Relaxed structures: GeSi7

One point defect at a time was put into GeSi7: Si vacancy (site 2 of 3); Ge vacancy; F interstitial. The perfect cell has 32 atoms. Its lattice was held, and the atoms relaxed.

A neutral Si vacancy (site 2 of 3) in GeSi7 (I-42m), 32-atom cell, relaxed in r2SCAN (VASP):
{"group": "I-4", "cell": {"a": 7.726, "c": 21.88}, "sites": [["Ge", "8g", 0.2457, 0.7486, 0.6266], ["Si", "2a", 0, 0, 0], ["Si", "2b", 0, 0, 0.5], ["Si", "2c", 0, 0.5, 0.25], ["Si", "4e", 0, 0, 0.2476], ["Si", "4f", 0, 0.5, 0.0008], ["Si", "8g", 0.0029, 0.2527, 0.6929], ["Si", "8g", 0.0035, 0.2512, 0.1874], ["Si", "8g", 0.0038, 0.7522, 0.4372], ["Si", "8g", 0.0039, 0.7487, 0.9379], ["Si", "8g", 0.2452, 0.2512, 0.6268]]}

A neutral Si vacancy (site 2 of 3) in GeSi7 (I-42m), 32-atom cell, relaxed in PBEsol (GPAW):
{"group": "I-4", "cell": {"a": 7.735, "c": 21.876}, "sites": [["Ge", "8g", 0.2411, 0.7454, 0.6281], ["Si", "2a", 0, 0, 0], ["Si", "2b", 0, 0, 0.5], ["Si", "2c", 0, 0.5, 0.25], ["Si", "4e", 0, 0, 0.2487], ["Si", "4f", 0, 0.5, 0.0037], ["Si", "8g", 0.0033, 0.2698, 0.6989], ["Si", "8g", 0.0037, 0.2495, 0.1873], ["Si", "8g", 0.0043, 0.7468, 0.9386], ["Si", "8g", 0.0045, 0.7561, 0.4349], ["Si", "8g", 0.2408, 0.2549, 0.6285]]}

A neutral Ge vacancy in GeSi7 (I-42m), 32-atom cell, relaxed in r2SCAN (VASP):
{"group": "I-4m2", "cell": {"a": 7.726, "c": 21.88}, "sites": [["Ge", "2b", 0, 0, 0.5], ["Ge", "2c", 0, 0.5, 0.25], ["Ge", "2d", 0, 0.5, 0.75], ["Si", "4e", 0, 0, 0.2499], ["Si", "4f", 0, 0.5, 0.0033], ["Si", "8i", 0, 0.2456, 0.1863], ["Si", "8i", 0, 0.2477, 0.6866], ["Si", "8i", 0, 0.2514, 0.4359], ["Si", "8i", 0, 0.2569, 0.9397], ["Si", "16j", 0.2466, 0.2501, 0.8762]]}

A neutral Ge vacancy in GeSi7 (I-42m), 32-atom cell, relaxed in PBEsol (GPAW):
{"group": "I-4m2", "cell": {"a": 7.735, "c": 21.876}, "sites": [["Ge", "2b", 0, 0, 0.5], ["Ge", "2c", 0, 0.5, 0.25], ["Ge", "2d", 0, 0.5, 0.75], ["Si", "4e", 0, 0, 0.2533], ["Si", "4f", 0, 0.5, 0.0018], ["Si", "8i", 0, 0.2375, 0.946], ["Si", "8i", 0, 0.2431, 0.1871], ["Si", "8i", 0, 0.2518, 0.6839], ["Si", "8i", 0, 0.2539, 0.4357], ["Si", "16j", 0.2419, 0.2459, 0.8779]]}

A neutral F interstitial in GeSi7 (I-42m), 32-atom cell, relaxed in r2SCAN (VASP):
33
Lattice="5.463 -5.463 0 -5.463 -5.463 0 0 5.463 -10.94" pbc="T T T"
Si -2.564 -2.769 -10.82
Ge 0.028 -0.152 -10.834
Si -4.036 -1.433 -9.561
Si -1.344 1.35 -9.563
Si -1.263 -4.14 -9.47
Si 1.441 -1.496 -9.479
Si -2.699 -0.032 -8.213
Si 2.763 -0.032 -8.202
Si 0.017 2.713 -8.225
Si 0.071 -2.798 -8.109
Si 4.143 -1.371 -6.855
Si 1.355 1.334 -6.894
Si 1.408 -4.179 -6.801
Si -1.315 -1.373 -6.845
Si 0.014 -5.498 -5.468
Ge -2.749 -2.744 -5.502
Ge 2.765 -2.745 -5.465
Si 0.01 0.023 -5.505
Si 1.335 -6.843 -4.087
Si -1.388 -4.17 -4.134
Si 4.154 -4.107 -4.088
Si 1.382 -1.3 -4.144
Si -0.321 -2.428 -3.031
Si 2.695 -5.424 -2.812
Si 0.034 -8.227 -2.717
Si -2.712 -5.494 -2.712
F 0.567 -3.211 -1.711
Si -1.349 -6.895 -1.374
Si -4.05 -4.107 -1.375
Si -1.5 -1.281 -1.378
Si 1.692 -4.379 -1.036
Si -2.702 -2.773 -0.006
Ge 0.044 -0.042 -0.008

A neutral F interstitial in GeSi7 (I-42m), 32-atom cell, relaxed in PBEsol (GPAW):
33
Lattice="5.4693 -5.4693 0 -5.4693 -5.4693 0 0 5.4693 -10.938" pbc="T T T"
Si -2.552 -2.776 -10.813
Ge 0.024 -0.162 -10.833
Si -4.038 -1.443 -9.564
Si -1.344 1.354 -9.564
Si -1.253 -4.147 -9.461
Si 1.444 -1.507 -9.475
Si -2.7 -0.036 -8.221
Si 2.763 -0.031 -8.21
Si 0.02 2.715 -8.223
Si 0.078 -2.805 -8.097
Si 4.147 -1.368 -6.865
Si 1.36 1.331 -6.895
Si 1.418 -4.195 -6.798
Si -1.313 -1.374 -6.849
Si 0.015 -5.512 -5.472
Ge -2.74 -2.752 -5.499
Ge 2.776 -2.75 -5.469
Si 0.014 0.017 -5.508
Si 1.333 -6.863 -4.094
Si -1.377 -4.188 -4.123
Si 4.173 -4.113 -4.092
Si 1.385 -1.308 -4.145
Si -0.34 -2.415 -3.031
Si 2.673 -5.408 -2.844
Si 0.037 -8.241 -2.713
Si -2.719 -5.504 -2.712
F 0.548 -3.148 -1.634
Si -1.356 -6.907 -1.381
Si -4.053 -4.114 -1.373
Si -1.537 -1.256 -1.38
Si 1.701 -4.387 -1.033
Si -2.705 -2.776 -0.009
Ge 0.04 -0.048 -0.011
